Relaxed structures: LaRhAs

A uniaxial stress strained LaRhAs along [110]. Positive strain is tensile. The atoms and the rest of the lattice relaxed, so that the only stress is the imposed one.

LaRhAs (I41md), -1.5% uniaxial strain along [110], relaxed in r2SCAN (VASP):
{"group": "Fdd2", "cell": {"a": 5.851, "b": 5.959, "c": 15.081}, "sites": [["As", "8a", 0, 0, 0.4996], ["La", "8a", 0, 0, 0.9188], ["Rh", "8a", 0, 0, 0.3357]]}

LaRhAs (I41md), -1.5% uniaxial strain along [110], relaxed in PBEsol (VASP):
{"group": "Fdd2", "cell": {"a": 5.788, "b": 5.891, "c": 14.974}, "sites": [["As", "8a", 0, 0, 0.4996], ["La", "8a", 0, 0, 0.9184], ["Rh", "8a", 0, 0, 0.336]]}

LaRhAs (I41md), +1.5% uniaxial strain along [110], relaxed in r2SCAN (VASP):
{"group": "Fdd2", "cell": {"a": 5.92, "b": 6.029, "c": 14.885}, "sites": [["As", "8a", 0, 0, 0.7501], ["La", "8a", 0, 0, 0.3299], ["Rh", "8a", 0, 0, 0.9159]]}

LaRhAs (I41md), +1.5% uniaxial strain along [110], relaxed in PBEsol (VASP):
{"group": "Fdd2", "cell": {"a": 5.859, "b": 5.964, "c": 14.766}, "sites": [["As", "8a", 0, 0, 0.7502], ["La", "8a", 0, 0, 0.3301], ["Rh", "8a", 0, 0, 0.9157]]}

LaRhAs (I41md), +3% uniaxial strain along [110], relaxed in r2SCAN (VASP):
{"group": "Fdd2", "cell": {"a": 5.901, "b": 6.118, "c": 14.795}, "sites": [["As", "8a", 0, 0, 0.7499], ["La", "8a", 0, 0, 0.3295], ["Rh", "8a", 0, 0, 0.9166]]}

LaRhAs (I41md), +3% uniaxial strain along [110], relaxed in PBEsol (VASP):
{"group": "Fdd2", "cell": {"a": 5.841, "b": 6.052, "c": 14.675}, "sites": [["As", "8a", 0, 0, 0.7499], ["La", "8a", 0, 0, 0.3297], ["Rh", "8a", 0, 0, 0.9163]]}

LaRhAs (I41md), +3% uniaxial strain along [110], other dimensions held, relaxed in r2SCAN (VASP):
{"group": "Fdd2", "cell": {"a": 5.94, "b": 6.118, "c": 14.976}, "sites": [["As", "8a", 0, 0, 0.7501], ["La", "8a", 0, 0, 0.3297], ["Rh", "8a", 0, 0, 0.9161]]}

LaRhAs (I41md), +3% uniaxial strain along [110], other dimensions held, relaxed in PBEsol (VASP):
{"group": "Fdd2", "cell": {"a": 5.876, "b": 6.052, "c": 14.864}, "sites": [["As", "8a", 0, 0, 0.7501], ["La", "8a", 0, 0, 0.3299], ["Rh", "8a", 0, 0, 0.9158]]}
